Relaxed structures: BaAl2HfO6

In BaAl2HfO6, every Al atom was replaced by Sc or Fe. Each began in the structure of BaAl2HfO6, and the atoms and the lattice relaxed within its symmetry.

BaAl2HfO6 (P4/mmm), unstable to distortion according to a learned potential, relaxed in PBEsol (VASP):
{"group": "P4/mmm", "cell": {"a": 3.736, "c": 7.44}, "sites": [["Al", "2g", 0, 0, 0.2414], ["Ba", "1d", 0.5, 0.5, 0.5], ["Hf", "1c", 0.5, 0.5, 0], ["O", "1a", 0, 0, 0], ["O", "1b", 0, 0, 0.5], ["O", "4i", 0, 0.5, 0.2101]]}

BaSc2HfO6 (P4/mmm), unstable to distortion according to a learned potential, relaxed in PBEsol (VASP):
{"group": "P4/mmm", "cell": {"a": 3.955, "c": 8.125}, "sites": [["Ba", "1d", 0.5, 0.5, 0.5], ["Hf", "1c", 0.5, 0.5, 0], ["O", "1a", 0, 0, 0], ["O", "1b", 0, 0, 0.5], ["O", "4i", 0, 0.5, 0.1915], ["Sc", "2g", 0, 0, 0.2382]]}

BaFe2HfO6 (P4/mmm), spin-polarized, unstable to distortion according to a learned potential, relaxed in PBEsol (VASP):
{"group": "P4/mmm", "cell": {"a": 3.756, "c": 7.484}, "sites": [["Ba", "1d", 0.5, 0.5, 0.5], ["Fe", "2g", 0, 0, 0.2462], ["Hf", "1c", 0.5, 0.5, 0], ["O", "1a", 0, 0, 0], ["O", "1b", 0, 0, 0.5], ["O", "4i", 0, 0.5, 0.2013]]}

BaFe2HfO6 (P4/mmm), held on the lattice of BaAl2HfO6, spin-polarized, relaxed in PBEsol (VASP):
{"group": "P4/mmm", "cell": {"a": 3.736, "c": 7.44}, "sites": [["Ba", "1d", 0.5, 0.5, 0.5], ["Fe", "2g", 0, 0, 0.2468], ["Hf", "1c", 0.5, 0.5, 0], ["O", "1a", 0, 0, 0], ["O", "1b", 0, 0, 0.5], ["O", "4i", 0, 0.5, 0.2015]]}
